Computed properties of NiRhCo2 (R-3m)

This crystal was modelled from IrRhCo2 (R-3m; itself made from Co by substitution) by replacing Ir by Ni.

Structure relaxed by PBE in the program VASP. Relaxed separately: the machine-learned potential MACE-MPA-0.

Computing times, on virtual CPUs of a shared server
Method | k-points | One run
PBE (VASP) | 16×16×16 | 3.4 min on 6 CPUs
MACE-MPA-0 | n/a | under 1 s on 1 CPU
One run is the wall time to compute the 4-atom cell from scratch, at fixed geometry with those k-points, plus any analysis of its bands, orbitals and charges, which differs between methods.

The plasma energy is the unscreened one, from the bands' slopes on the Fermi surface, which was sampled on a fine grid of its own, and not on the k-mesh. It is not the plasmon's energy, which is shifted by transitions between bands. Among metals that have been measured, Drude fits to optical data mostly come within 10% of such values for simple and noble metals. They are up to about 40% lower for transition metals and their compounds, and lower still for strongly correlated ones. The mean over directions is a root mean square. Bulk NiRhCo2 was computed with parallel spins. At its relaxed geometry under PBE, one antiparallel start ends about 120 meV per magnetic atom higher, and no other order was tried.

data_NiRhCo2
_symmetry_space_group_name_H-M 'R-3m'
_symmetry_Int_Tables_number 166
_cell_length_a 2.583
_cell_length_b 2.583
_cell_length_c 24.85
_cell_angle_alpha 90
_cell_angle_beta 90
_cell_angle_gamma 120
loop_
_atom_site_label
_atom_site_fract_x
_atom_site_fract_y
_atom_site_fract_z
Co1 0 0 0.247
Rh1 0 0 0
Ni1 0 0 0.5

Property | PBE | MACE-MPA-0
Formation energy (eV/atom) | 0.073 | 0.083
Spin moment per atom (μB) | 1.21 | n/a
Volume per atom (Å³) | 11.97 | 12.12
Drude plasma energy (mean over directions), in eV | 6.37 | n/a

It has no band gap in PBE, and the states at the Fermi level are mainly Co d and Ni d.

At 0 K, MACE-MPA-0 finds no imaginary vibration in a supercell of 64 atoms. In PBE it is unstable against its elements.